PtAuPd3 (Pmmm)

This crystal was built from Pt2Pd3 (Immm; itself made from Pd by substitution) by making a 1 + 1 superlattice of Pt and Au (010) planes.

VASP relaxed the cell in PBE, with PBE PAW potentials (Pd, Pt, Au), a 450 eV cutoff, Gaussian smearing of 0.1 eV. A copy was also relaxed with the machine-learned potential MACE-MPA-0.

Computing times, on virtual CPUs of a shared server
Method | k-points | One run
PBE (VASP) | 11×7×2 | not given
r2SCAN (Quantum ESPRESSO) | 11×7×2 | 6.2 min on 16 CPUs
MACE-MPA-0 | n/a | under 1 s on 1 CPU
One run is the wall time to compute the 10-atom cell from scratch, at fixed geometry with those k-points, plus any analysis of its bands, orbitals and charges, which differs between methods.

The density of states is a broadened average over interpolated bands, and can be 20% or more from the value at the Fermi level itself. The orbitals' densities at the program's own Fermi level add up to more than the PBE density of states. Two such values in three are over 10% too low, and some by half.

data_PtAuPd3
_symmetry_space_group_name_H-M 'Pmmm'
_symmetry_Int_Tables_number 47
_cell_length_a 2.826
_cell_length_b 3.965
_cell_length_c 14.13
_cell_angle_alpha 90
_cell_angle_beta 90
_cell_angle_gamma 90
loop_
_atom_site_label
_atom_site_fract_x
_atom_site_fract_y
_atom_site_fract_z
Pd1 0 0 0.1959
Pd2 0.5 0.5 0.2939
Pd3 0 0 0
Pd4 0.5 0.5 0.5
Au1 0 0 0.3969
Pt1 0.5 0.5 0.0981

At 0 K, MACE-MPA-0 finds no imaginary vibration in a supercell of 80 atoms.

Formation energy (eV/atom): PBE gives −0.039, MACE-MPA-0 gives −0.040
Volume per atom (Å³): PBE gives 15.83, MACE-MPA-0 gives 15.97
Bulk modulus (GPa): MACE-MPA-0 gives 162
Density of states within 0.4 eV of E_F (states/eV per atom): PBE gives 1.26

It has no band gap in PBE, and the states at the Fermi level are mainly Pd d and Pt d.